Relaxed structures: TiCl2

Biaxial strain was applied to TiCl2 in the (010) plane. Positive strain is tensile. The atoms and the rest of the lattice relaxed, so that the only stress is the imposed one.

TiCl2 (Fmm2), relaxed in HSE06+D3 (VASP):
{"group": "Fmm2", "cell": {"a": 3.221, "b": 12.819, "c": 5.568}, "sites": [["Cl", "8c", 0, 0.1227, 0.6666], ["Ti", "4a", 0, 0, 0.0001]]}

TiCl2 (Fmm2), relaxed in rVV10 (our DFT code):
{"group": "Fmm2", "cell": {"a": 3.297, "b": 12.619, "c": 5.692}, "sites": [["Cl", "8c", 0, 0.1267, 0.3335], ["Ti", "4a", 0, 0, 0.9998]]}

TiCl2 (Fmm2), relaxed in LDA (VASP):
{"group": "Fmm2", "cell": {"a": 3.188, "b": 12.346, "c": 5.508}, "sites": [["Cl", "8c", 0, 0.1259, 0.6665], ["Ti", "4a", 0, 0, 0.0001]]}

TiCl2 (Fmm2), relaxed in r2SCAN+rVV10 (VASP):
{"group": "Fmm2", "cell": {"a": 3.254, "b": 12.635, "c": 5.619}, "sites": [["Cl", "8c", 0, 0.1254, 0.6665], ["Ti", "4a", 0, 0, 0.0002]]}

TiCl2 (Fmm2), -0.5% biaxial strain in the (010) plane, relaxed in HSE06+D3 (VASP):
{"group": "Fmm2", "cell": {"a": 3.205, "b": 12.831, "c": 5.54}, "sites": [["Cl", "8c", 0, 0.1229, 0.3334], ["Ti", "4a", 0, 0, 0.9999]]}

TiCl2 (Fmm2), -0.5% biaxial strain in the (010) plane, relaxed in rVV10 (our DFT code):
{"group": "Fmm2", "cell": {"a": 3.281, "b": 12.646, "c": 5.663}, "sites": [["Cl", "8c", 0, 0.1268, 0.6665], ["Ti", "4a", 0, 0, 0.0002]]}

TiCl2 (Fmm2), -0.5% biaxial strain in the (010) plane, relaxed in r2SCAN+D3(BJ) (our DFT code):
{"group": "Fmm2", "cell": {"a": 3.234, "b": 12.64, "c": 5.585}, "sites": [["Cl", "8c", 0, 0.1252, 0.3335], ["Ti", "4a", 0, 0, 0.9998]]}

TiCl2 (Fmm2), -0.5% biaxial strain in the (010) plane, relaxed in LDA (VASP):
{"group": "Fmm2", "cell": {"a": 3.172, "b": 12.374, "c": 5.48}, "sites": [["Cl", "8c", 0, 0.126, 0.6665], ["Ti", "4a", 0, 0, 0.0001]]}

TiCl2 (Fmm2), -0.5% biaxial strain in the (010) plane, relaxed in r2SCAN+rVV10 (VASP):
{"group": "Fmm2", "cell": {"a": 3.238, "b": 12.663, "c": 5.591}, "sites": [["Cl", "8c", 0, 0.1255, 0.6665], ["Ti", "4a", 0, 0, 0.0002]]}

TiCl2 (Fmm2), +0.5% biaxial strain in the (010) plane, relaxed in HSE06+D3 (VASP):
{"group": "Fmm2", "cell": {"a": 3.238, "b": 12.785, "c": 5.596}, "sites": [["Cl", "8c", 0, 0.1227, 0.6666], ["Ti", "4a", 0, 0, 0.0001]]}

TiCl2 (Fmm2), +0.5% biaxial strain in the (010) plane, relaxed in rVV10 (our DFT code):
{"group": "Fmm2", "cell": {"a": 3.314, "b": 12.592, "c": 5.72}, "sites": [["Cl", "8c", 0, 0.1266, 0.6665], ["Ti", "4a", 0, 0, 0.0002]]}

TiCl2 (Fmm2), +0.5% biaxial strain in the (010) plane, relaxed in r2SCAN+D3(BJ) (our DFT code):
{"group": "Fmm2", "cell": {"a": 3.267, "b": 12.597, "c": 5.641}, "sites": [["Cl", "8c", 0, 0.1249, 0.6665], ["Ti", "4a", 0, 0, 0.0002]]}

TiCl2 (Fmm2), +0.5% biaxial strain in the (010) plane, relaxed in LDA (VASP):
{"group": "Fmm2", "cell": {"a": 3.203, "b": 12.317, "c": 5.535}, "sites": [["Cl", "8c", 0, 0.1258, 0.6665], ["Ti", "4a", 0, 0, 0.0001]]}

TiCl2 (Fmm2), +0.5% biaxial strain in the (010) plane, relaxed in r2SCAN+rVV10 (VASP):
{"group": "Fmm2", "cell": {"a": 3.27, "b": 12.609, "c": 5.647}, "sites": [["Cl", "8c", 0, 0.1253, 0.3335], ["Ti", "4a", 0, 0, 0.9998]]}

TiCl2 (Fmm2), +1% biaxial strain in the (010) plane, relaxed in HSE06+D3 (VASP):
{"group": "Fmm2", "cell": {"a": 3.254, "b": 12.767, "c": 5.624}, "sites": [["Cl", "8c", 0, 0.1225, 0.3334], ["Ti", "4a", 0, 0, 0.9999]]}

TiCl2 (Fmm2), +1% biaxial strain in the (010) plane, relaxed in rVV10 (our DFT code):
{"group": "Fmm2", "cell": {"a": 3.33, "b": 12.566, "c": 5.748}, "sites": [["Cl", "8c", 0, 0.1265, 0.3335], ["Ti", "4a", 0, 0, 0.9998]]}

TiCl2 (Fmm2), +1% biaxial strain in the (010) plane, relaxed in r2SCAN+D3(BJ) (our DFT code):
{"group": "Fmm2", "cell": {"a": 3.283, "b": 12.575, "c": 5.669}, "sites": [["Cl", "8c", 0, 0.1248, 0.6665], ["Ti", "4a", 0, 0, 0.0002]]}

TiCl2 (Fmm2), +1% biaxial strain in the (010) plane, relaxed in LDA (VASP):
{"group": "Fmm2", "cell": {"a": 3.219, "b": 12.286, "c": 5.563}, "sites": [["Cl", "8c", 0, 0.1257, 0.6665], ["Ti", "4a", 0, 0, 0.0001]]}

TiCl2 (Fmm2), +1% biaxial strain in the (010) plane, relaxed in r2SCAN+rVV10 (VASP):
{"group": "Fmm2", "cell": {"a": 3.286, "b": 12.583, "c": 5.675}, "sites": [["Cl", "8c", 0, 0.1252, 0.6665], ["Ti", "4a", 0, 0, 0.0002]]}

TiCl2 (Fmm2), +1% biaxial strain in the (010) plane, other dimensions held, relaxed in HSE06+D3 (VASP):
{"group": "Fmm2", "cell": {"a": 3.254, "b": 12.817, "c": 5.624}, "sites": [["Cl", "8c", 0, 0.1221, 0.3334], ["Ti", "4a", 0, 0, 0.9999]]}

TiCl2 (Fmm2), +1% biaxial strain in the (010) plane, other dimensions held, relaxed in rVV10 (our DFT code):
{"group": "Fmm2", "cell": {"a": 3.33, "b": 12.619, "c": 5.748}, "sites": [["Cl", "8c", 0, 0.126, 0.3335], ["Ti", "4a", 0, 0, 0.9998]]}

TiCl2 (Fmm2), +1% biaxial strain in the (010) plane, other dimensions held, relaxed in r2SCAN+D3(BJ) (our DFT code):
{"group": "Fmm2", "cell": {"a": 3.283, "b": 12.619, "c": 5.669}, "sites": [["Cl", "8c", 0, 0.1244, 0.6665], ["Ti", "4a", 0, 0, 0.0002]]}

TiCl2 (Fmm2), +1% biaxial strain in the (010) plane, other dimensions held, relaxed in LDA (VASP):
{"group": "Fmm2", "cell": {"a": 3.219, "b": 12.345, "c": 5.563}, "sites": [["Cl", "8c", 0, 0.1252, 0.6665], ["Ti", "4a", 0, 0, 0.0001]]}

TiCl2 (Fmm2), +1% biaxial strain in the (010) plane, other dimensions held, relaxed in r2SCAN+rVV10 (VASP):
{"group": "Fmm2", "cell": {"a": 3.286, "b": 12.635, "c": 5.675}, "sites": [["Cl", "8c", 0, 0.1247, 0.6665], ["Ti", "4a", 0, 0, 0.0002]]}
